Relaxed structures: UBN

Films of UBN with (100) faces were cut to different thicknesses. Each has the bulk's composition, and bare surfaces. The in-plane lattice was held at the bulk's, and all atoms relaxed.

UBN (Cmcm), relaxed in r2SCAN:
{"group": "Cmcm", "cell": {"a": 3.58, "b": 11.771, "c": 3.244}, "sites": [["B", "4c", 0, 0.466, 0.25], ["N", "4c", 0, 0.3376, 0.25], ["U", "4c", 0, 0.136, 0.25]]}

UBN (Cmcm), relaxed in PBEsol:
{"group": "Cmcm", "cell": {"a": 3.544, "b": 11.72, "c": 3.214}, "sites": [["B", "4c", 0, 0.4663, 0.25], ["N", "4c", 0, 0.3375, 0.25], ["U", "4c", 0, 0.1371, 0.25]]}

The (100) surface of UBN (Cmcm), 3.5 Å film, relaxed in r2SCAN:
12
Lattice="3.2437 0 0 0 11.771 0 0 0 14.7681" pbc="T T F"
U 2.433 4.26 6.543
U 0.811 7.511 6.543
B 2.433 0.433 6.659
N 2.433 1.96 6.703
N 0.811 9.811 6.703
B 0.811 11.338 6.659
N 0.811 3.925 8.065
B 0.811 5.453 8.109
B 2.433 6.318 8.109
N 2.433 7.846 8.065
U 0.811 1.626 8.225
U 2.433 10.145 8.225

The (100) surface of UBN (Cmcm), 3.5 Å film, relaxed in PBEsol:
12
Lattice="3.2142 0 0 0 11.7205 0 0 0 14.7681" pbc="T T F"
U 2.411 4.226 6.564
U 0.804 7.494 6.564
B 2.411 0.433 6.681
N 2.411 1.962 6.678
N 0.804 9.759 6.678
B 0.804 11.288 6.681
N 0.804 3.898 8.09
B 0.804 5.427 8.087
B 2.411 6.293 8.087
N 2.411 7.822 8.09
U 0.804 1.634 8.204
U 2.411 10.086 8.204

The (100) surface of UBN (Cmcm), 5.3 Å film, relaxed in r2SCAN:
18
Lattice="3.2437 0 0 0 11.771 0 0 0 16.5362" pbc="T T F"
B 2.433 0.449 6.537
B 0.811 11.322 6.537
N 2.433 1.952 6.592
U 2.433 4.13 6.59
U 0.811 7.641 6.59
N 0.811 9.819 6.592
U 0.811 1.537 8.268
N 0.811 3.968 8.268
B 0.811 5.51 8.268
B 2.433 6.261 8.268
N 2.433 7.802 8.268
U 2.433 10.234 8.268
N 2.433 1.952 9.944
U 2.433 4.13 9.946
U 0.811 7.641 9.946
N 0.811 9.819 9.944
B 2.433 0.449 9.999
B 0.811 11.322 9.999

The (100) surface of UBN (Cmcm), 5.3 Å film, relaxed in PBEsol:
18
Lattice="3.2142 0 0 0 11.7205 0 0 0 16.5362" pbc="T T F"
B 2.411 0.444 6.56
N 2.411 1.947 6.575
U 2.411 4.1 6.615
U 0.804 7.62 6.615
N 0.804 9.773 6.575
B 0.804 11.277 6.56
U 0.804 1.546 8.268
N 0.804 3.949 8.268
B 0.804 5.482 8.268
B 2.411 6.239 8.268
N 2.411 7.772 8.268
U 2.411 10.174 8.268
U 2.411 4.1 9.921
U 0.804 7.62 9.921
B 2.411 0.444 9.976
N 2.411 1.947 9.961
N 0.804 9.773 9.961
B 0.804 11.277 9.976

The (100) surface of UBN (Cmcm), 7.1 Å film, relaxed in r2SCAN:
24
Lattice="3.2437 0 0 0 11.771 0 0 0 18.3043" pbc="T T F"
U 2.433 4.124 6.536
U 0.811 7.647 6.536
B 2.433 0.446 6.594
N 2.433 1.946 6.639
N 0.811 9.825 6.639
B 0.811 11.325 6.594
N 0.811 3.969 8.203
B 0.811 5.498 8.185
B 2.433 6.273 8.185
N 2.433 7.802 8.203
U 0.811 1.558 8.301
U 2.433 10.213 8.301
U 2.433 4.328 10.003
U 0.811 7.443 10.003
B 2.433 0.387 10.119
N 2.433 1.917 10.101
N 0.811 9.854 10.101
B 0.811 11.384 10.119
N 0.811 3.94 11.665
B 0.811 5.44 11.71
B 2.433 6.331 11.71
N 2.433 7.831 11.665
U 0.811 1.762 11.768
U 2.433 10.009 11.768

The (100) surface of UBN (Cmcm), 7.1 Å film, relaxed in PBEsol:
24
Lattice="3.2142 0 0 0 11.7205 0 0 0 18.3043" pbc="T T F"
B 2.411 0.442 6.63
N 2.411 1.944 6.632
U 2.411 4.093 6.571
U 0.804 7.627 6.571
N 0.804 9.777 6.632
B 0.804 11.279 6.63
N 0.804 3.953 8.222
B 0.804 5.476 8.188
B 2.411 6.245 8.188
N 2.411 7.767 8.222
U 0.804 1.564 8.316
U 2.411 10.156 8.316
U 2.411 4.296 9.988
U 0.804 7.424 9.988
B 2.411 0.384 10.117
N 2.411 1.907 10.083
N 0.804 9.814 10.083
B 0.804 11.336 10.117
U 0.804 1.767 11.733
N 0.804 3.916 11.672
B 0.804 5.418 11.674
B 2.411 6.302 11.674
N 2.411 7.804 11.672
U 2.411 9.953 11.733
